Relaxed structures: PbSnO2Br2

In PbSnO2Br2, every Pb atom was replaced by Ge, Sr, Cd or Ba. Each began in the structure of PbSnO2Br2, and the atoms and the lattice relaxed within its symmetry.

PbSnO2Br2 (P4mm), unstable to distortion according to a learned potential, relaxed in rev-vdW-DF2 (VASP):
{"group": "P4mm", "cell": {"a": 3.812, "c": 8.533}, "sites": [["Br", "1a", 0, 0, 0.3508], ["Br", "1b", 0.5, 0.5, 0.6621], ["O", "2c", 0, 0.5, 0.98], ["Pb", "1b", 0.5, 0.5, 0.1599], ["Sn", "1a", 0, 0, 0.8674]]}

GeSnO2Br2 (P4mm), unstable to distortion according to a learned potential, relaxed in rev-vdW-DF2 (VASP):
{"group": "P4mm", "cell": {"a": 3.674, "c": 8.221}, "sites": [["Br", "1a", 0, 0, 0.3325], ["Br", "1b", 0.5, 0.5, 0.6605], ["Ge", "1b", 0.5, 0.5, 0.1407], ["O", "2c", 0, 0.5, 0.0014], ["Sn", "1a", 0, 0, 0.8633]]}

SrSnO2Br2 (P4mm), unstable to distortion according to a learned potential, relaxed in rev-vdW-DF2 (VASP):
{"group": "P4mm", "cell": {"a": 3.861, "c": 8.367}, "sites": [["Br", "1a", 0, 0, 0.3386], ["Br", "1b", 0.5, 0.5, 0.6535], ["O", "2c", 0, 0.5, 0.9781], ["Sn", "1a", 0, 0, 0.8803], ["Sr", "1b", 0.5, 0.5, 0.1714]]}

CdSnO2Br2 (P4mm), unstable to distortion according to a learned potential, relaxed in rev-vdW-DF2 (VASP):
{"group": "P4mm", "cell": {"a": 3.748, "c": 8.351}, "sites": [["Br", "1a", 0, 0, 0.3259], ["Br", "1b", 0.5, 0.5, 0.6595], ["Cd", "1b", 0.5, 0.5, 0.1607], ["O", "2c", 0, 0.5, 0.9866], ["Sn", "1a", 0, 0, 0.8807]]}

BaSnO2Br2 (P4mm), unstable to distortion according to a learned potential, relaxed in rev-vdW-DF2 (VASP):
{"group": "P4mm", "cell": {"a": 3.9, "c": 8.731}, "sites": [["Ba", "1b", 0.5, 0.5, 0.1769], ["Br", "1a", 0, 0, 0.3593], ["Br", "1b", 0.5, 0.5, 0.6568], ["O", "2c", 0, 0.5, 0.9673], ["Sn", "1a", 0, 0, 0.8724]]}

BaSnO2Br2 (P4mm), held on the lattice of PbSnO2Br2, relaxed in r2SCAN+rVV10 (VASP):
{"group": "P4mm", "cell": {"a": 3.786, "c": 8.542}, "sites": [["Ba", "1b", 0.5, 0.5, 0.1798], ["Br", "1a", 0, 0, 0.3721], ["Br", "1b", 0.5, 0.5, 0.6541], ["O", "2c", 0, 0.5, 0.9632], ["Sn", "1a", 0, 0, 0.8676]]}

BaSnO2Br2 (P4mm), held on the lattice of PbSnO2Br2, relaxed in rev-vdW-DF2 (VASP):
{"group": "P4mm", "cell": {"a": 3.812, "c": 8.532}, "sites": [["Ba", "1b", 0.5, 0.5, 0.1808], ["Br", "1a", 0, 0, 0.3722], ["Br", "1b", 0.5, 0.5, 0.6517], ["O", "2c", 0, 0.5, 0.9655], ["Sn", "1a", 0, 0, 0.8642]]}
